Cubic LiScNiGe from first principles

This crystal was derived from LiScNiSi (F-43m) by replacing Si by Ge.

Method
VASP relaxed the cell in PBEsol, with PBE PAW potentials (Li_sv, Sc_sv, Ni, Ge_d), a 520 eV cutoff, Gaussian smearing of 0.02 eV. That geometry also served for the hybrid HSE06 (our DFT code). A copy was also relaxed with the machine-learned potential MACE-MPA-0+D3(BJ) and mBEEF (VASP).

Computing times, on virtual CPUs of a shared AMD EPYC server
Method | k-points | One run
PBEsol (VASP) | 9×9×9 | not given
mBEEF (VASP) | 9×9×9 | not given
HSE06 (our DFT code) | 4×4×4 | 20 s on 1 CPU
DD-RSH-CAM (our DFT code) | 5×5×5 | 34 s on 1 CPU
RPA@r2SCAN (VASP) | n/a | not given
MACE-MPA-0+D3(BJ) | n/a | under 1 s on 1 CPU
PBEsol+DMFT (w2dynamics) | 18×18×18 | not given
One run is the wall time to compute the 4-atom cell from scratch, at fixed geometry with those k-points, plus any analysis of its bands, orbitals and charges, which differs between methods. One run of DD-RSH-CAM (our DFT code) leaves out the run for its permittivity. Semilocal runs correct the energies, forces and stresses of HSE06 (our DFT code) for a coarse k-mesh, and a single run's time leaves them out. The RPA's time for a cell covers about twenty starts of its program, on the primitive cell and several k-meshes, which count as one run. DMFT's k-points and times are for primitive cells, which can have fewer atoms, and one run covers its bands and all the iterations of its loop.

The properties listed below are for a state with no moment on Ni. mBEEF is a meta-GGA that was fitted to molecules, solids and adsorption together. mBEEF typically makes a semiconductor's gap 0.5 eV too narrow. The HSE06 k-mesh is coarse, which can put its gap about 0.05 eV off.

Structure
The crystal is cubic (F-43m). Its primitive cell in extended XYZ format, in Å:
4
Lattice="-2.1144 -2.1144 2.9902 0 -4.2288 0 2.1144 -2.1144 2.9902" pbc="T T T"
Li 0 0 0
Ge 0 -2.114 1.495
Sc 0 -6.343 4.485
Ni 0 -4.229 2.99

Properties
Band gap (eV): PBEsol gives 0.68, HSE06 gives 0.90, mBEEF gives 0.66
Formation energy (eV/atom): PBEsol gives −0.672, MACE-MPA-0+D3(BJ) gives −0.711, mBEEF gives −0.674
Volume per atom (Å³): PBEsol gives 13.37, MACE-MPA-0+D3(BJ) gives 13.24, mBEEF gives 13.55
Bulk modulus (GPa): PBEsol gives 111, MACE-MPA-0+D3(BJ) gives 120
Harmonic-mean electron mass (m_e): HSE06 gives 0.587, mBEEF gives 0.725
Harmonic-mean hole mass (m_e): PBEsol gives 0.39, HSE06 gives 0.29, mBEEF gives 0.34
Shear modulus (GPa): PBEsol gives 75, MACE-MPA-0+D3(BJ) gives 85

In PBEsol the gap is indirect; the valence edge is mainly Sc d; the conduction edge is mainly Ni d and Sc d. Dynamical mean-field theory (PBEsol+DMFT in w2dynamics; U = 8.5 eV and J = 0.93 eV on Ni d) describes the paramagnet at 600 K. Such results depend on U and J, and a gap is typically 0.6 eV off. The paramagnet is an insulator, whose states are 29% Ni d just below the gap and 25% just above. It has a gap of about 0.6 eV and no large unscreened d moment.

Stability
At 0 K, PBEsol finds no imaginary vibration at the zone centre. The RPA's numerical error is about 5 meV per atom in a crystal with a clear gap and 15 in one without, or at times three times that, so it doesn't resolve smaller differences. Its formation energies count from magnetic elements whose own energies can be 0.1 to 0.2 eV per atom off. In RPA@r2SCAN (VASP), at the PBEsol geometry and so with some strain energy, this crystal's formation energy from the elements is −0.633 eV/atom.